Relaxed structures: MoSSe

The amount of Sb in MoSSe was varied, by putting it in place of one Se atom in cells of 36, 21 and 12 atoms. In each cell the atoms and the lattice relaxed.

MoSSe (R3m), relaxed in PBE+D3(BJ) (VASP):
{"group": "R3m", "cell": {"a": 3.217, "c": 18.463}, "sites": [["Mo", "3a", 0, 0, 0.0031], ["S", "3a", 0, 0, 0.4191], ["Se", "3a", 0, 0, 0.2438]]}

Sb substituting for Se in MoSSe (R3m), 8.33% Sb, relaxed in PBE+D3(BJ) (VASP):
36
Lattice="-4.85 -4.666 6.0876 -4.85 4.666 -6.0876 4.85 -6.5333 -6.0883" pbc="T T T"
S -1.607 -2.805 -7.661
S -3.236 -0.017 -7.671
Mo -3.228 -3.733 -6.156
Mo -1.614 -0.938 -6.157
Mo -3.211 1.852 -6.167
Mo 0 -3.733 -6.137
Se -3.232 -5.599 -4.452
Se 3.232 -5.599 -4.452
Se -4.85 -2.809 -4.453
Se -3.233 -0.004 -4.454
Se 0 -5.6 -4.441
Se -1.62 -2.796 -4.443
Se 1.62 -2.796 -4.443
Sb -4.85 2.799 -4.188
S -3.243 -7.471 -1.573
S 0 -7.473 -1.581
S -4.85 -4.667 -1.583
S -1.614 -4.683 -1.583
S -6.46 -1.853 -1.586
S -3.24 -1.853 -1.586
S -8.07 0.938 -1.584
S -4.85 0.947 -1.573
S -1.63 0.938 -1.584
S 0 -1.866 -1.543
Mo -1.622 -8.399 -0.069
Mo -3.236 -5.604 -0.069
Mo 0 -5.613 -0.065
Mo -4.85 -2.795 -0.078
Mo -1.639 -2.814 -0.079
Mo -6.459 0.008 -0.064
Mo -3.241 0.008 -0.064
Se -4.85 -4.662 1.63
Se -1.617 -4.67 1.634
Se -6.464 -1.866 1.632
Se -3.236 -1.866 1.632
Mo -4.85 -4.639 6.008

Sb substituting for Se in MoSSe (R3m), 14.3% Sb, relaxed in PBE+D3(BJ) (VASP):
{"group": "R3", "cell": {"a": 8.574, "c": 18.232}, "sites": [["Mo", "3a", 0, 0, 0.8608], ["Mo", "9b", 0.0481, 0.8105, 0.528], ["Mo", "9b", 0.1401, 0.4251, 0.8616], ["S", "3a", 0, 0, 0.2748], ["S", "9b", 0.0457, 0.8097, 0.9438], ["S", "9b", 0.144, 0.4294, 0.2776], ["Sb", "3a", 0, 0, 0.0866], ["Se", "9b", 0.0468, 0.8089, 0.7678], ["Se", "9b", 0.1436, 0.429, 0.1012]]}

Sb substituting for Se in MoSSe (R3m), 25% Sb, relaxed in PBE+D3(BJ) (VASP):
{"group": "R3m", "cell": {"a": 6.501, "c": 18.155}, "sites": [["Mo", "3a", 0, 0, 0.4964], ["Mo", "9b", 0.0033, 0.5017, 0.4944], ["S", "3a", 0, 0, 0.0812], ["S", "9b", 0.0047, 0.5023, 0.0792], ["Sb", "3a", 0, 0, 0.2704], ["Se", "9b", 0.1674, 0.3348, 0.589]]}
